Crystal record: Fe4CoB2P (I4/mcm)

The starting structure is Materials Project mp-1105426.

Method
VASP relaxed the atoms and the lattice in PBE, with PBE PAW potentials (B, P, Fe_pv, Co), a 520 eV cutoff, Gaussian smearing of 0.1 eV and 7×7×7 k-points along the computed cell's own vectors. The spins are collinear and spin–orbit coupling is left out, so no moment has an orbital part. An atom's moment is the part within a sphere round it, so the atoms' moments needn't add up to the cell's. In a test, such moments on V to Ni lay typically 0.2 to 0.4 μB from measured ordered moments.

Computing times, on virtual CPUs of a shared server
Method | k-points | Work | Runs | Total CPU time
PBE (VASP) | 7×7×7 | 1 cell of 16 atoms, relaxed | 4 | 20 h
A total includes any relaxation, mostly from another method's geometry, and further runs for band edges, spin states, other properties or references, whose cells and meshes can differ.

The PBE formation energy is against the pure elements, each relaxed by the same method, and has no fitted corrections. In a test on known compounds, such values lay typically 0.05 eV per atom from measured enthalpies, and over 0.18 in one case of ten. It doesn't show whether the crystal is stable against other compounds.

Results
Property | Method and value
Net spin moment of the 16-atom cell | PBE gives 13.25 μB
Formation energy | PBE gives −0.390 eV/atom
Volume | PBE gives 9.37 Å³ per atom

In PBE the state given has parallel spins, and no gap or one of under 0.1 eV. Its spins started with sizes of 3 μB on Fe and 2.5 μB on Co. The crystal was first relaxed from a start with parallel spins, and two other patterns of signs were then tried at that geometry. Both ended with much the same moments as the first. An order that wasn't tried may lie lower. The relaxation kept the symmetry of the atoms and their starting spins. Any distortions of under 0.02 Å were then averaged out.

Structure
The crystal is tetragonal, I4/mcm (No. 140), with a = 5.349 Å, c = 10.483 Å. These and the sites are of the conventional cell, and the computed one has 16 atoms.

Element | Site | Position | Spin moment in PBE (μB)
B | 8h | 0.1212, 0.3788, 0 | −0.08
P | 4a | 0, 0, 1/4 | −0.05
Fe | 16l | 0.3307, 0.1693, 0.1400 | 1.58
Co | 4c | 0, 0, 0 | 0.68

Experiment
The measured lattice constant a is 5.4522 Å at 295 K (McGuire et al., 2015), while PBE gives 5.349 Å. The measured lattice constant c is 10.3585 Å at 295 K (McGuire et al., 2015), while PBE gives 10.483 Å. The measured saturation moment per atom is 0.8387 μB at 5 K (McGuire et al., 2015; it includes the orbital moment), while PBE gives 0.83 μB.